Relaxed structures: PtAl2

In PtAl2, every Al atom was replaced by Ga, In or Sn. Each began in the structure of PtAl2, and the atoms and the lattice relaxed within its symmetry.

PtAl2 (Fm-3m), relaxed in optB86b-vdW (VASP):
{"group": "Fm-3m", "cell": {"a": 5.923}, "sites": [["Al", "8c", 0.25, 0.25, 0.25], ["Pt", "4a", 0, 0, 0]]}

PtIn2 (Fm-3m), relaxed in optB86b-vdW (VASP):
{"group": "Fm-3m", "cell": {"a": 6.428}, "sites": [["In", "8c", 0.25, 0.25, 0.25], ["Pt", "4a", 0, 0, 0]]}

PtIn2 (Fm-3m), relaxed in PBE (CP2K):
{"group": "Fm-3m", "cell": {"a": 6.493}, "sites": [["In", "8c", 0.25, 0.25, 0.25], ["Pt", "4a", 0, 0, 0]]}

PtSn2 (Fm-3m), held on the lattice of PtAl2, relaxed in PBEsol (our DFT code):
{"group": "Fm-3m", "cell": {"a": 5.897}, "sites": [["Pt", "4a", 0, 0, 0], ["Sn", "8c", 0.25, 0.25, 0.25]]}

PtSn2 (Fm-3m), held on the lattice of PtAl2, relaxed in optB86b-vdW (VASP):
{"group": "Fm-3m", "cell": {"a": 5.923}, "sites": [["Pt", "4a", 0, 0, 0], ["Sn", "8c", 0.25, 0.25, 0.25]]}
